Relaxed structures: Ta2NbN3

In Ta2NbN3, every Ta atom was replaced by V or Zr. Each began in the structure of Ta2NbN3, and the atoms and the lattice relaxed within its symmetry.

V2NbN3 (P-6m2), relaxed in PBE (GPAW):
{"group": "P-6m2", "cell": {"a": 2.83, "c": 8.189}, "sites": [["N", "1e", "2/3", "1/3", 0], ["N", "2i", "2/3", "1/3", 0.3209], ["Nb", "1b", 0, 0, 0.5], ["V", "2g", 0, 0, 0.1605]]}

Zr2NbN3 (P-6m2), relaxed in PBE (GPAW):
{"group": "P-6m2", "cell": {"a": 3.061, "c": 8.717}, "sites": [["N", "1e", "2/3", "1/3", 0], ["N", "2i", "2/3", "1/3", 0.3424], ["Nb", "1b", 0, 0, 0.5], ["Zr", "2g", 0, 0, 0.1681]]}

V2NbN3 (P-6m2), held on the lattice of Ta2NbN3, relaxed in PBE (GPAW):
{"group": "P-6m2", "cell": {"a": 2.952, "c": 8.676}, "sites": [["N", "1e", "2/3", "1/3", 0], ["N", "2i", "2/3", "1/3", 0.3236], ["Nb", "1b", 0, 0, 0.5], ["V", "2g", 0, 0, 0.1611]]}
